Computed properties of LiRuAs2O6 (R3)

LiRuAs2O6 was modelled from LiRuBi2O6 (R3) by replacing Bi by As.

Method
We optimised the atoms and lattice with plane-wave PBEsol in our DFT code, keeping the symmetry. We then ran the hybrid HSE06 (VASP) on the result.

Computing times, on virtual CPUs of a shared AMD EPYC server
Method | k-points | One run
PBEsol (our DFT code) | 7×7×7 | 1.7 min on 1 CPU
r2SCAN (our DFT code) | 7×7×7 | 85 s on 1 CPU
HISS (our DFT code) | 7×7×7 | 2.2 min on 12 CPUs
HSE06 (our DFT code) | 7×7×7 | 76 s on 12 CPUs
HSE06 (VASP) | 6×6×6 | not given
PBEsol+DMFT (w2dynamics) | 8×8×8 | not given
One run is the wall time to compute the 10-atom cell from scratch, at fixed geometry with those k-points, plus any analysis of its bands, orbitals and charges, which differs between methods. HSE06 (VASP) takes its exact exchange from every second k-point along each axis. DMFT's k-points and times are for primitive cells, which can have fewer atoms, and one run covers its bands and all the iterations of its loop.

A machine-learned potential finds that this structure, once disturbed, distorts and gains at least 6 meV per atom. Bulk LiRuAs2O6 was computed with parallel spins. At its relaxed geometry under PBEsol, the lower of two antiparallel starts ends about 75 meV per magnetic atom lower, so the moment, gap and stability given are not the ground state's.

Structure
The crystal is trigonal (R3). Its primitive cell in POSCAR format:
LiRuAs2O6
1.0
2.7364 1.5799 4.9252
-2.7364 1.5799 4.9252
0 -3.1597 4.9252
Li O Ru As
1 6 1 2
Direct
0.0065 0.0065 0.0065
0.2955 0.1736 0.676
0.1736 0.676 0.2955
0.676 0.2955 0.1736
0.1929 0.6685 0.7614
0.6685 0.7614 0.1929
0.7614 0.1929 0.6685
0.4745 0.4745 0.4745
0.805 0.805 0.805
0.3016 0.3016 0.3016

Li has 3 O at 1.90 Å; As has 3 O at 1.84 to 1.86 Å; Ru has 6 O at 1.94 to 1.98 Å.

Properties
Band gap (eV): PBEsol gives 0.24, HSE06 gives 1.77
Formation energy (eV/atom): PBEsol gives −1.175
Spin moment per atom (μB): PBEsol gives 0.30, HSE06 gives 0.30
Volume per atom (Å³): PBEsol gives 12.78
Bulk modulus (GPa): PBEsol gives 35
Shear modulus (GPa): PBEsol gives 13

The PBEsol gap is so narrow that the bands may be crossed or inverted. Dynamical mean-field theory (PBEsol+DMFT in w2dynamics; U = 4.8 eV and J = 0.62 eV on Ru d; a static U of 2 eV on As p and 8 eV on O p) describes the paramagnet at 600 K. Such results depend on U and J, and a gap is typically 0.6 eV off. The paramagnet is an insulator, whose states are 44% Ru d just below the gap and 74% just above. It has a gap of about 1.0 eV and unscreened d moments of up to 2.4 μB.

Stability
At 0 K, PBEsol finds no imaginary vibration at the zone centre. r2SCAN in our DFT code and the hybrid HISS in our DFT code relax the crystal into a higher symmetry, or very nearly so.